Relaxed structures: CaAl2O4

The amount of C in CaAl2O4 was varied, by putting it in place of one O atom (site 3 of 4) in cells of 28 and 14 atoms. In each cell the atoms and the lattice relaxed.

C substituting for O (site 3 of 4) in CaAl2O4 (P21/m), 6.25% C, spin-polarized, relaxed in HSE06:
28
Lattice="-5.6512 3.7661 0.0192 5.6512 3.7661 -0.0192 1.421 -3.7661 -6.944" pbc="T T T"
O -0.689 -0.942 -6.488
O 4.948 -0.942 -6.462
O 2.139 -0.942 -6.408
O 2.112 2.825 -6.43
Al 2.15 0.948 -6.156
Al -3.501 0.935 -6.137
Al -0.722 0.927 -6.061
Al 4.929 0.956 -6.08
O 0.753 0.934 -4.852
O 0.753 4.715 -4.852
O -2.15 0.914 -4.814
O 3.501 0.969 -4.833
Ca 1.996 -0.942 -4.017
Ca 2.159 2.825 -3.951
Ca -0.649 0.925 -2.979
Ca -0.649 4.725 -2.979
C -2.099 2.825 -2.158
O 0.579 -0.942 -2.098
O 0.757 2.825 -2.085
O 3.579 2.825 -2.118
Al -3.626 2.825 -0.871
Al 2.166 2.825 -0.892
Al -0.626 2.825 -0.764
Al 4.898 2.825 -0.788
O -0.691 0.94 -0.5
O -3.542 4.709 -0.462
O -0.691 4.709 -0.5
O 2.109 4.707 -0.481

C substituting for O (site 3 of 4) in CaAl2O4 (P21/m), 6.25% C, spin-polarized, relaxed in PBEsol:
28
Lattice="-5.6614 3.7701 0.0167 5.6614 3.7701 -0.0167 1.4206 -3.7701 -6.9274" pbc="T T T"
O -0.693 -0.943 -6.466
O 2.141 -0.943 -6.387
O 4.954 -0.943 -6.438
O 2.114 2.828 -6.408
Al -3.51 0.937 -6.117
Al 2.152 0.948 -6.133
Al 4.936 0.954 -6.056
Al -0.725 0.931 -6.039
O -2.158 0.914 -4.788
O 0.754 0.935 -4.826
O 3.503 0.971 -4.804
O 0.754 4.72 -4.826
Ca 1.993 -0.943 -3.994
Ca 2.162 2.828 -3.936
Ca -0.658 0.928 -2.977
Ca -0.658 4.727 -2.977
C -2.099 2.828 -2.163
O 0.578 -0.943 -2.111
O 0.757 2.828 -2.097
O 3.588 2.828 -2.129
Al -3.629 2.828 -0.883
Al 2.17 2.828 -0.898
Al -0.628 2.828 -0.774
Al 4.908 2.828 -0.792
O -0.693 0.94 -0.506
O -3.546 4.715 -0.468
O -0.693 4.715 -0.506
O 2.115 4.711 -0.485

C substituting for O (site 3 of 4) in CaAl2O4 (P21/m), 6.25% C, spin-polarized, relaxed in r2SCAN:
28
Lattice="-5.6619 3.7608 0.0174 5.6619 3.7608 -0.0174 1.4215 -3.7608 -6.9505" pbc="T T T"
O -0.692 -0.94 -6.49
O 4.956 -0.94 -6.467
O 2.139 -0.94 -6.414
O 2.115 2.821 -6.435
Al 2.152 0.946 -6.161
Al -3.51 0.934 -6.143
Al -0.726 0.928 -6.063
Al 4.936 0.953 -6.08
O 0.753 0.934 -4.856
O 0.753 4.707 -4.856
O -2.157 0.914 -4.818
O 3.505 0.966 -4.835
Ca 1.998 -0.94 -4.014
Ca 2.16 2.821 -3.95
Ca -0.653 0.923 -2.987
Ca -0.653 4.718 -2.987
C -2.102 2.821 -2.161
O 0.581 -0.94 -2.102
O 0.758 2.821 -2.088
O 3.587 2.821 -2.121
Al -3.629 2.821 -0.878
Al 2.17 2.821 -0.896
Al -0.63 2.821 -0.768
Al 4.909 2.821 -0.79
O -0.692 0.938 -0.503
O -3.548 4.703 -0.463
O -0.692 4.703 -0.503
O 2.114 4.7 -0.48

C substituting for O (site 3 of 4) in CaAl2O4 (P21/m), 12.5% C, spin-polarized, relaxed in HSE06:
14
Lattice="0 -3.7592 0 -5.76 0 0.0245 1.4547 0 -6.9768" pbc="T T T"
O -0.697 -0.94 -6.518
O -3.585 -0.94 -6.419
Al -3.552 -2.819 -6.152
Al -0.736 -2.819 -6.099
O 0.777 -2.819 -4.882
O -2.181 -2.819 -4.844
Ca -3.689 -0.94 -3.987
Ca -0.613 -2.819 -3
O -5.08 -0.94 -2.064
C -2.133 -0.94 -2.15
Al -3.667 -0.94 -0.868
Al -0.669 -0.94 -0.756
O -0.688 -2.819 -0.485
O -3.624 -2.819 -0.443

C substituting for O (site 3 of 4) in CaAl2O4 (P21/m), 12.5% C, spin-polarized, relaxed in PBEsol:
14
Lattice="0 -3.7749 0 -5.6405 0 -0.0005 1.3938 0 -7.0849" pbc="T T T"
O -0.725 -0.944 -6.563
O -3.544 -0.944 -6.55
Al -3.522 -2.831 -6.271
Al -0.75 -2.831 -6.165
O 0.729 -2.831 -4.955
O -2.186 -2.831 -4.945
Ca -3.59 -0.944 -4.113
Ca -0.636 -2.831 -3.083
C -2.067 -0.944 -2.278
O -4.968 -0.944 -2.118
Al -3.546 -0.944 -0.857
Al -0.699 -0.944 -0.747
O -3.526 -2.831 -0.466
O -0.697 -2.831 -0.486

C substituting for O (site 3 of 4) in CaAl2O4 (P21/m), 12.5% C, spin-polarized, relaxed in r2SCAN:
14
Lattice="0 -3.7545 0 -5.7701 0 0.0218 1.4539 0 -6.9826" pbc="T T T"
O -0.7 -0.939 -6.519
O -3.596 -0.939 -6.427
Al -3.563 -2.816 -6.158
Al -0.74 -2.816 -6.1
O 0.775 -2.816 -4.886
O -2.19 -2.816 -4.847
Ca -3.698 -0.939 -3.987
Ca -0.62 -2.816 -3.008
C -2.135 -0.939 -2.154
O -5.087 -0.939 -2.07
Al -3.67 -0.939 -0.876
Al -0.672 -0.939 -0.761
O -0.689 -2.816 -0.488
O -3.629 -2.816 -0.444
